Relaxed structures: CaV2O6

In CaV2O6, every V atom was replaced by Nb or Ta. Each began in the structure of CaV2O6, and the atoms and the lattice relaxed within its symmetry.

CaNb2O6 (C2/m), held on the lattice of CaV2O6, relaxed in PBEsol (VASP):
{"group": "C2/m", "cell": {"a": 10.32, "b": 3.621, "c": 7.171, "beta": 102.51}, "sites": [["Ca", "2a", 0, 0, 0], ["Nb", "4i", 0.2317, 0, 0.6894], ["O", "4i", 0.0678, 0, 0.7239], ["O", "4i", 0.1478, 0.5, 0.0853], ["O", "4i", 0.2314, 0, 0.3882]]}
